Relaxed structures: HfVSSe3

A uniaxial stress strained HfVSSe3 along [1-100]. Positive strain is tensile. The atoms and the rest of the lattice relaxed, so that the only stress is the imposed one.

HfVSSe3 (P3m1), spin-polarized, relaxed in PBE+D3(BJ) (GPAW):
{"group": "P3m1", "cell": {"a": 3.528, "c": 23.339}, "sites": [["Hf", "1b", "1/3", "2/3", 0.4984], ["Hf", "1b", "1/3", "2/3", 0.7551], ["S", "1a", 0, 0, 0.691], ["S", "1c", "2/3", "1/3", 0.8192], ["Se", "1a", 0, 0, 0.1808], ["Se", "1a", 0, 0, 0.4267], ["Se", "1a", 0, 0, 0.9388], ["Se", "1c", "2/3", "1/3", 0.0658], ["Se", "1c", "2/3", "1/3", 0.3077], ["Se", "1c", "2/3", "1/3", 0.57], ["V", "1b", "1/3", "2/3", 0.0022], ["V", "1b", "1/3", "2/3", 0.2443]]}

HfVSSe3 (P3m1), -0.5% uniaxial strain along [1-100], spin-polarized, relaxed in PBE+D3(BJ) (GPAW):
{"group": "Cm", "cell": {"a": 6.08, "b": 3.531, "c": 23.367, "beta": 90.11}, "sites": [["Hf", "2a", 0, 0, 0.245], ["Hf", "2a", 0.5, 0.5, 0.5015], ["S", "2a", 0.1666, 0.5, 0.3091], ["S", "2a", 0.3335, 0, 0.1807], ["Se", "2a", 0.1666, 0.5, 0.5733], ["Se", "2a", 0.1667, 0.5, 0.0613], ["Se", "2a", 0.1668, 0.5, 0.8193], ["Se", "2a", 0.3332, 0, 0.9342], ["Se", "2a", 0.3333, 0, 0.6922], ["Se", "2a", 0.3335, 0, 0.4299], ["V", "2a", 0, 0, 0.9979], ["V", "2a", 0.5, 0.5, 0.7557]]}

HfVSSe3 (P3m1), +0.5% uniaxial strain along [1-100], spin-polarized, relaxed in PBE+D3(BJ) (GPAW):
{"group": "Cm", "cell": {"a": 6.141, "b": 3.525, "c": 23.311, "beta": 90.11}, "sites": [["Hf", "2a", 0, 0, 0.2449], ["Hf", "2a", 0.5, 0.5, 0.5016], ["S", "2a", 0.1668, 0.5, 0.1808], ["S", "2a", 0.3333, 0, 0.3089], ["Se", "2a", 0.1665, 0.5, 0.9342], ["Se", "2a", 0.1666, 0.5, 0.6924], ["Se", "2a", 0.1668, 0.5, 0.4302], ["Se", "2a", 0.3333, 0, 0.5734], ["Se", "2a", 0.3334, 0, 0.061], ["Se", "2a", 0.3335, 0, 0.8192], ["V", "2a", 0, 0, 0.9977], ["V", "2a", 0.5, 0.5, 0.7557]]}

HfVSSe3 (P3m1), +1% uniaxial strain along [1-100], spin-polarized, relaxed in PBE+D3(BJ) (GPAW):
{"group": "Cm", "cell": {"a": 6.172, "b": 3.521, "c": 23.283, "beta": 90.22}, "sites": [["Hf", "2a", 0.0001, 0, 0.2448], ["Hf", "2a", 0.5, 0.5, 0.5017], ["S", "2a", 0.1668, 0.5, 0.1808], ["S", "2a", 0.3332, 0, 0.3088], ["Se", "2a", 0.1662, 0.5, 0.9341], ["Se", "2a", 0.1666, 0.5, 0.6925], ["Se", "2a", 0.1669, 0.5, 0.4303], ["Se", "2a", 0.3332, 0, 0.5734], ["Se", "2a", 0.3334, 0, 0.0609], ["Se", "2a", 0.3337, 0, 0.8192], ["V", "2a", 0.5, 0.5, 0.9976], ["V", "2a", 0.5, 0.5, 0.7558]]}

HfVSSe3 (P3m1), +1% uniaxial strain along [1-100], other dimensions held, spin-polarized, relaxed in PBE+D3(BJ) (GPAW):
{"group": "Cm", "cell": {"a": 6.172, "b": 3.528, "c": 23.339, "beta": 90.0}, "sites": [["Hf", "2a", 0, 0, 0.2448], ["Hf", "2a", 0.0003, 0, 0.5018], ["S", "2a", 0.1675, 0.5, 0.181], ["S", "2a", 0.3325, 0, 0.3086], ["Se", "2a", 0.1667, 0.5, 0.9342], ["Se", "2a", 0.1673, 0.5, 0.6927], ["Se", "2a", 0.1679, 0.5, 0.4306], ["Se", "2a", 0.3324, 0, 0.0606], ["Se", "2a", 0.3327, 0, 0.5733], ["Se", "2a", 0.333, 0, 0.8191], ["V", "2a", 0, 0, 0.7558], ["V", "2a", 0.4997, 0.5, 0.9975]]}
